Relaxed structures: Hf2Sc4CuAu

Shear strain was applied to Hf2Sc4CuAu between [010] and [001]. The strain is the decrease of the right angle between them, in hundredths of a radian. Indices refer to the conventional cell of the ordered crystal (Pmmm). On the tetragonal axes of the simpler crystal in which Au and Cu aren't told apart, [001] is of the type <001> and [010] is of the type <100>. Only the atoms relaxed in the strained cells.

Hf2Sc4CuAu (Pmmm), relaxed in r2SCAN (VASP):
{"group": "Pmmm", "cell": {"a": 3.203, "b": 6.405, "c": 8.095}, "sites": [["Au", "1c", 0, 0, 0.5], ["Cu", "1g", 0, 0.5, 0.5], ["Hf", "1a", 0, 0, 0], ["Hf", "1e", 0, 0.5, 0], ["Sc", "4v", 0.5, 0.2556, 0.28]]}

Hf2Sc4CuAu (Pmmm), relaxed in PBEsol (VASP):
{"group": "Pmmm", "cell": {"a": 3.171, "b": 6.342, "c": 7.937}, "sites": [["Au", "1c", 0, 0, 0.5], ["Cu", "1g", 0, 0.5, 0.5], ["Hf", "1a", 0, 0, 0], ["Hf", "1e", 0, 0.5, 0], ["Sc", "4v", 0.5, 0.2553, 0.277]]}

Hf2Sc4CuAu (Pmmm), +1.5% shear strain between [010] and [001], relaxed in r2SCAN (VASP):
{"group": "P2/m", "cell": {"a": 6.407, "b": 3.203, "c": 8.093, "beta": 90.86}, "sites": [["Au", "1c", 0, 0, 0.5], ["Cu", "1g", 0.5, 0, 0.5], ["Hf", "1a", 0, 0, 0], ["Hf", "1d", 0.5, 0, 0], ["Sc", "2n", 0.2551, 0.5, 0.7201], ["Sc", "2n", 0.256, 0.5, 0.28]]}

Hf2Sc4CuAu (Pmmm), +1.5% shear strain between [010] and [001], relaxed in PBEsol (VASP):
{"group": "P2/m", "cell": {"a": 6.342, "b": 3.171, "c": 7.938, "beta": 90.86}, "sites": [["Au", "1c", 0, 0, 0.5], ["Cu", "1g", 0.5, 0, 0.5], ["Hf", "1a", 0, 0, 0], ["Hf", "1d", 0.5, 0, 0], ["Sc", "2n", 0.2549, 0.5, 0.723], ["Sc", "2n", 0.2558, 0.5, 0.2772]]}

Hf2Sc4CuAu (Pmmm), +3% shear strain between [010] and [001], relaxed in r2SCAN (VASP):
{"group": "P2/m", "cell": {"a": 6.407, "b": 3.203, "c": 8.093, "beta": 91.72}, "sites": [["Au", "1c", 0, 0, 0.5], ["Cu", "1g", 0.5, 0, 0.5], ["Hf", "1a", 0, 0, 0], ["Hf", "1d", 0.5, 0, 0], ["Sc", "2n", 0.2547, 0.5, 0.7202], ["Sc", "2n", 0.2565, 0.5, 0.2801]]}

Hf2Sc4CuAu (Pmmm), +3% shear strain between [010] and [001], relaxed in PBEsol (VASP):
{"group": "P2/m", "cell": {"a": 6.343, "b": 3.171, "c": 7.938, "beta": 91.72}, "sites": [["Au", "1c", 0, 0, 0.5], ["Cu", "1g", 0.5, 0, 0.5], ["Hf", "1a", 0, 0, 0], ["Hf", "1d", 0.5, 0, 0], ["Sc", "2n", 0.2545, 0.5, 0.7231], ["Sc", "2n", 0.2563, 0.5, 0.2773]]}

Hf2Sc4CuAu (Pmmm), +4.5% shear strain between [010] and [001], relaxed in r2SCAN (VASP):
{"group": "P2/m", "cell": {"a": 6.408, "b": 3.203, "c": 8.094, "beta": 92.58}, "sites": [["Au", "1c", 0, 0, 0.5], ["Cu", "1g", 0.5, 0, 0.5], ["Hf", "1a", 0, 0, 0], ["Hf", "1d", 0.5, 0, 0], ["Sc", "2n", 0.2542, 0.5, 0.7204], ["Sc", "2n", 0.2571, 0.5, 0.2802]]}

Hf2Sc4CuAu (Pmmm), +4.5% shear strain between [010] and [001], relaxed in PBEsol (VASP):
{"group": "P2/m", "cell": {"a": 6.344, "b": 3.171, "c": 7.939, "beta": 92.58}, "sites": [["Au", "1c", 0, 0, 0.5], ["Cu", "1g", 0.5, 0, 0.5], ["Hf", "1a", 0, 0, 0], ["Hf", "1d", 0.5, 0, 0], ["Sc", "2n", 0.2541, 0.5, 0.7232], ["Sc", "2n", 0.2568, 0.5, 0.2775]]}
